Monoclinic ZrTi2Se6 from first principles

The starting structure is a calculated one from the Alexandria database (agm005755429).

Our DFT code relaxed the cell in r2SCAN+D3(BJ), with our DFT code's soft PAW datasets, plane waves to 500 eV, Gaussian smearing of 0.1 eV. That geometry also served for vdW-DF3-opt1 (Quantum ESPRESSO) and rev-vdW-DF2 (VASP). A copy was also relaxed with rVV10 (our DFT code).

Computing times, on virtual CPUs of a shared AMD EPYC server
Method | k-points | One run
r2SCAN+D3(BJ) (our DFT code) | 9×4×9 | 96 s on 2 CPUs
r2SCAN+D3(BJ) (VASP) | 9×4×9 | not given
rVV10 (our DFT code) | 9×4×9 | 86 s on 1 CPU
vdW-DF3-opt1 (Quantum ESPRESSO) | 9×4×9 | not given
rev-vdW-DF2 (VASP) | 9×4×9 | not given
r2SCAN+D3(BJ)-ATM (our DFT code) | 9×4×9 | 71 s on 1 CPU
HSE06+D3(BJ) (our DFT code) | 9×4×9 | 63 s on 12 CPUs
One run is the wall time to compute the 9-atom cell from scratch, at fixed geometry with those k-points, plus any analysis of its bands, orbitals and charges, which differs between methods.

vdW-DF3-opt1 is a nonlocal van der Waals functional of the third generation, whose exchange and kernel were fitted together to molecular dimers. The density of states is a broadened average over interpolated bands, and can be 20% or more from the value at the Fermi level itself.

Formation energy (eV/atom): r2SCAN+D3(BJ) gives −1.367, rVV10 gives −1.133
Volume per atom (Å³): r2SCAN+D3(BJ) gives 23.78, rVV10 gives 24.38
Density of states at E_F (states/eV per atom): r2SCAN+D3(BJ) gives 0.12, rVV10 gives 0.23, vdW-DF3-opt1 gives 0.22, rev-vdW-DF2 gives 0.22
Highest phonon at Γ (cm⁻¹): rVV10 gives 268

It has no band gap in r2SCAN+D3(BJ), and the states at the Fermi level are mainly Ti d and Se p.

At 0 K, rVV10 finds it unstable, with imaginary vibration at the zone centre (down to 48i cm⁻¹).

The crystal is monoclinic (C2/m). Its primitive cell in POSCAR format:
ZrTi2Se6
1.0
0 3.6285 0
-2.464 0 7.1603
8.11 -1.8142 0.3747
Ti Se Zr
2 6 1
Direct
0.3304 0.6641 0.6608
0.6696 0.3359 0.3392
0.1716 0.0971 0.3432
0.8284 0.9029 0.6568
0.1682 0.5744 0.3364
0.8318 0.4256 0.6636
0.4957 0.7405 0.9914
0.5043 0.2595 0.0086
0 0 0